Relaxed structures: PdSn

Films of PdSn were cut with (001), (010) or (100) faces. Each has the bulk's composition, and bare surfaces. The in-plane lattice was held at the bulk's, and all atoms relaxed.

PdSn (Pnma), relaxed in rev-vdW-DF2 (CP2K):
{"group": "Pnma", "cell": {"a": 6.293, "b": 4.013, "c": 6.46}, "sites": [["Pd", "4c", 0.01, 0.25, 0.8128], ["Sn", "4c", 0.1914, 0.25, 0.4042]]}

The (001) surface of PdSn (Pnma), 12.6 Å film, relaxed in r2SCAN (VASP):
16
Lattice="6.1548 0 0 0 3.9182 0 0 0 24.3937" pbc="T T F"
Sn 5.106 2.939 6.348
Pd 3.349 0.98 7.127
Pd 0.08 0.98 7.807
Sn 1.916 2.939 8.23
Sn 4.317 0.98 9.613
Pd 0.01 2.939 10.195
Pd 3.015 2.939 10.925
Sn 1.202 0.98 11.619
Sn 4.952 2.939 12.775
Pd 3.14 0.98 13.468
Pd 6.144 0.98 14.199
Sn 1.837 2.939 14.781
Sn 4.239 0.98 16.164
Pd 6.075 2.939 16.587
Pd 2.806 2.939 17.267
Sn 1.049 0.98 18.046

The (001) surface of PdSn (Pnma), 12.6 Å film, relaxed in rev-vdW-DF2 (CP2K):
16
Lattice="6.2932 0 0 0 4.013 0 0 0 24.3937" pbc="T T F"
Sn 5.272 3.01 6.348
Pd 3.475 1.003 7.144
Pd 0.097 1.003 7.861
Sn 1.984 3.01 8.2
Sn 4.419 1.003 9.678
Pd 0.021 3.01 10.161
Pd 3.068 3.01 10.955
Sn 1.225 1.003 11.589
Sn 5.068 3.01 12.804
Pd 3.225 1.003 13.438
Pd 6.273 1.003 14.233
Sn 1.874 3.01 14.715
Sn 4.309 1.003 16.194
Pd 6.196 3.01 16.533
Pd 2.818 3.01 17.25
Sn 1.021 1.003 18.046

The (010) surface of PdSn (Pnma), 7.9 Å film, relaxed in r2SCAN (VASP):
16
Lattice="6.4749 0 0 0 6.1548 0 0 0 18.8964" pbc="T T F"
Sn 5.98 1.983 6.477
Sn 3.732 5.06 6.477
Pd 1.987 3.025 6.721
Pd 1.251 6.103 6.721
Pd 5.221 0.091 8.384
Pd 4.491 3.168 8.384
Sn 2.675 1.212 8.528
Sn 0.562 4.289 8.528
Sn 5.913 1.865 10.368
Sn 3.799 4.943 10.368
Pd 1.984 2.986 10.513
Pd 1.254 6.064 10.513
Pd 5.224 0.052 12.175
Pd 4.488 3.13 12.175
Sn 2.742 1.094 12.42
Sn 0.495 4.172 12.42

The (010) surface of PdSn (Pnma), 7.9 Å film, relaxed in PBEsol (Quantum ESPRESSO):
16
Lattice="6.2974 0 0 0 6.1263 0 0 0 18.8964" pbc="T T F"
Sn 5.767 1.997 6.445
Sn 3.68 5.061 6.445
Pd 1.968 2.995 6.674
Pd 1.181 6.058 6.674
Pd 5.109 0.106 8.402
Pd 4.337 3.169 8.402
Sn 2.562 1.181 8.512
Sn 0.587 4.244 8.512
Sn 5.711 1.883 10.385
Sn 3.736 4.946 10.385
Pd 1.96 2.958 10.494
Pd 1.189 6.021 10.494
Pd 5.116 0.068 12.222
Pd 4.33 3.131 12.222
Sn 2.618 1.066 12.451
Sn 0.531 4.129 12.451

The (010) surface of PdSn (Pnma), 7.9 Å film, relaxed in rev-vdW-DF2 (CP2K):
16
Lattice="6.46 0 0 0 6.2932 0 0 0 18.8964" pbc="T T F"
Sn 5.921 2.052 6.347
Sn 3.769 5.198 6.347
Pd 2.01 3.088 6.655
Pd 1.22 6.234 6.655
Pd 5.229 0.113 8.345
Pd 4.461 3.259 8.345
Sn 2.635 1.233 8.517
Sn 0.595 4.379 8.517
Sn 5.865 1.914 10.38
Sn 3.825 5.06 10.38
Pd 1.999 3.034 10.551
Pd 1.231 6.181 10.551
Pd 5.24 0.059 12.241
Pd 4.45 3.206 12.241
Sn 2.691 1.095 12.549
Sn 0.539 4.242 12.549

The (100) surface of PdSn (Pnma), 12.3 Å film, relaxed in r2SCAN (VASP):
16
Lattice="3.9182 0 0 0 6.4749 0 0 0 24.5104" pbc="T T F"
Sn 2.939 3.94 6.519
Pd 2.939 1.254 7.707
Pd 0.98 5.387 7.701
Sn 0.98 2.681 8.723
Sn 2.939 5.799 9.534
Pd 2.939 1.975 10.652
Pd 0.98 4.363 10.845
Sn 0.98 0.501 11.83
Sn 2.939 3.738 12.68
Pd 2.939 1.126 13.665
Pd 0.98 5.213 13.858
Sn 0.98 2.561 14.976
Sn 2.939 5.918 15.787
Pd 2.939 2.15 16.809
Pd 0.98 4.492 16.804
Sn 0.98 0.702 17.991

The (100) surface of PdSn (Pnma), 12.3 Å film, relaxed in PBEsol (Quantum ESPRESSO):
16
Lattice="3.9294 0 0 0 6.2974 0 0 0 24.5104" pbc="T T F"
Sn 2.947 3.889 6.582
Pd 2.947 1.171 7.709
Pd 0.982 5.291 7.77
Sn 0.982 2.57 8.718
Sn 2.947 5.598 9.588
Pd 2.947 1.945 10.634
Pd 0.982 4.206 10.87
Sn 0.982 0.52 11.817
Sn 2.947 3.668 12.694
Pd 2.947 1.057 13.641
Pd 0.982 5.094 13.876
Sn 0.982 2.449 14.923
Sn 2.947 5.719 15.792
Pd 2.947 2.142 16.741
Pd 0.982 4.319 16.801
Sn 0.982 0.741 17.929

The (100) surface of PdSn (Pnma), 12.3 Å film, relaxed in rev-vdW-DF2 (CP2K):
16
Lattice="4.013 0 0 0 6.46 0 0 0 24.5104" pbc="T T F"
Sn 3.01 4.04 6.352
Pd 3.01 1.185 7.611
Pd 1.003 5.441 7.624
Sn 1.003 2.647 8.616
Sn 3.01 5.717 9.506
Pd 3.01 1.986 10.6
Pd 1.003 4.3 10.834
Sn 1.003 0.523 11.807
Sn 3.01 3.753 12.703
Pd 3.01 1.07 13.677
Pd 1.003 5.216 13.911
Sn 1.003 2.487 15.005
Sn 3.01 5.877 15.895
Pd 3.01 2.211 16.887
Pd 1.003 4.415 16.9
Sn 1.003 0.81 18.158
